Relaxed structures: Mn2BiCl

In Mn2BiCl, every Cl atom was replaced by Br or I. Each began in the structure of Mn2BiCl, and the atoms and the lattice relaxed within its symmetry.

Mn2BiCl (P-6m2), spin-polarized, unstable to distortion according to a learned potential, relaxed in PBE (GPAW):
{"group": "P-6m2", "cell": {"a": 4.12, "c": 6.454}, "sites": [["Bi", "1f", "2/3", "1/3", 0.5], ["Cl", "1a", 0, 0, 0], ["Mn", "2h", "1/3", "2/3", 0.2692]]}

Mn2BiBr (P3m1), held on the lattice of Mn2BiCl, spin-polarized, relaxed in PBE (GPAW):
{"group": "P3m1", "cell": {"a": 4.121, "c": 6.453}, "sites": [["Bi", "1a", 0, 0, 0], ["Br", "1b", "1/3", "2/3", 0.4999], ["Mn", "1c", "2/3", "1/3", 0.2265], ["Mn", "1c", "2/3", "1/3", 0.7736]]}
